Computed properties of LiBaGaP2 (C2/m)

The starting structure is a calculated one from the Alexandria database (agm004992731).

Our DFT code relaxed the cell in HSE06, with our DFT code's soft PAW datasets, plane waves to 420 eV, Gaussian smearing of 0.02 eV. That geometry also served for the hybrid HISS+SOC (our DFT code). A copy was also relaxed with r2SCAN (our DFT code) and the machine-learned potential PET-OMat-S.

Computing times, on virtual CPUs of a shared AMD EPYC server
Method | k-points | One run
HSE06 (our DFT code) | 6×6×6 | 59 s on 6 CPUs
HSE06 (VASP) | 4×4×4 | not given
r2SCAN (our DFT code) | 6×6×6 | 85 s on 1 CPU
r2SCAN+D3(BJ) (our DFT code) | 6×6×6 | 59 s on 1 CPU
HISS+SOC (our DFT code) | 4×4×4 | 6.5 min on 6 CPUs
PET-OMat-S | n/a | under 1 s on 1 CPU
One run is the wall time to compute the 10-atom cell from scratch, at fixed geometry with those k-points, plus any analysis of its bands, orbitals and charges, which differs between methods. Semilocal runs correct the energies, forces and stresses of HSE06 (VASP) and HISS+SOC (our DFT code) for a coarse k-mesh, and a single run's time leaves them out.

The formation energy's elemental references include orthorhombic P. HISS is a doubly range-separated hybrid on PBE, with exact exchange only at middle range.

data_LiBaGaP2
_symmetry_space_group_name_H-M 'C2/m'
_symmetry_Int_Tables_number 12
_cell_length_a 12.926
_cell_length_b 4.069
_cell_length_c 9.931
_cell_angle_alpha 90
_cell_angle_beta 122.21
_cell_angle_gamma 90
loop_
_atom_site_label
_atom_site_fract_x
_atom_site_fract_y
_atom_site_fract_z
Li1 0.1475 0 0.4315
P1 0.0534 0 0.8354
P2 0.3394 0 0.4267
Ga1 0.4668 0 0.3209
Ba1 0.6806 0 0.1486

Property | HSE06 | r2SCAN | HISS+SOC | PET-OMat-S
Band gap (eV) | 1.17 | 0.83 | 1.40 | n/a
Formation energy (eV/atom) | −0.898 | −0.941 | n/a | −0.793
Volume per atom (Å³) | 22.10 | 22.19 | n/a | 22.57
Bulk modulus (GPa) | n/a | n/a | n/a | 44
Harmonic-mean electron mass (m_e) | n/a | 0.361 | 0.345 | n/a
Harmonic-mean hole mass (m_e) | n/a | 0.36 | 0.35 | n/a

In HSE06 the gap is indirect; the valence edge is mainly P p; the conduction edge is mainly Ga s, Ba d and P p. PBEsol in our DFT code disagrees on the band gap, giving 0.44 eV. LDA in the program VASP disagrees on the band gap, giving 0.47 eV.

At 0 K, PBEsol in our DFT code finds no imaginary vibration at the zone centre.